Crystal record: MoNb2TaC4 (Pmmm)

This crystal was derived from TiNb2TaC4 (Pmmm; itself made from TaC by substitution) by replacing Ti by Mo.

How was it computed?
Structure relaxed by r2SCAN in our DFT code. Relaxed separately: PBEsol (our DFT code) and the machine-learned potential PET-MAD-S 1.6.

Computing times, on virtual CPUs of a shared AMD EPYC server
Method | k-points | One run
r2SCAN (our DFT code) | 12×8×6 | 71 s on 1 CPU
PBEsol (our DFT code) | 12×8×6 | 44 s on 1 CPU
r2SCAN+D3(BJ)-ATM (our DFT code) | 12×8×6 | 42 s on 1 CPU
r2SCAN-L (VASP) | 12×8×6 | not given
HSE06 (our DFT code) | 10×7×5 | 51 s on 4 CPUs
PET-MAD-S 1.6 | n/a | under 1 s on 1 CPU
One run is the wall time to compute the 8-atom cell from scratch, at fixed geometry with those k-points, plus any analysis of its bands, orbitals and charges, which differs between methods.

A machine-learned potential finds that this structure, once disturbed, distorts and gains at least 9 meV per atom. The formation energy's elemental references include diamond-cubic C. The density of states is a broadened average over interpolated bands, and can be 20% or more from the value at the Fermi level itself.

Where are the atoms?
{"space_group": "Pmmm (No. 47)", "abc_angstrom": [3.142, 4.452, 6.288], "angles": [90, 90, 90], "sites": [["C", "2r", 0, 0.5, 0.248], ["C", "1b", 0.5, 0, 0], ["C", "1d", 0.5, 0, 0.5], ["Mo", "1h", 0.5, 0.5, 0.5], ["Nb", "2q", 0, 0, 0.2543], ["Ta", "1f", 0.5, 0.5, 0]]}

What does the calculation predict?
Property | r2SCAN | PBEsol | PET-MAD-S 1.6
Formation energy (eV/atom) | −0.506 | −0.466 | −0.507
Volume per atom (Å³) | 11.00 | 10.78 | 11.03
Bulk modulus (GPa) | n/a | 335 | 253
Density of states at E_F (states/eV per atom) | 0.40 | 0.41 | n/a
Shear modulus (GPa) | n/a | 208 | 127
Debye temperature from elasticity (K) | n/a | 687 | 541
Highest phonon at Γ (cm⁻¹) | n/a | 665 | 624

It has no band gap in r2SCAN, and the states at the Fermi level are mainly Nb d, Mo d and C p. It has none in HSE06 either.

What is known of its stability?
At 0 K, PBEsol finds no imaginary vibration at the zone centre, though PET-MAD-S 1.6 finds it unstable, with imaginary vibration at the zone centre (down to 136i cm⁻¹).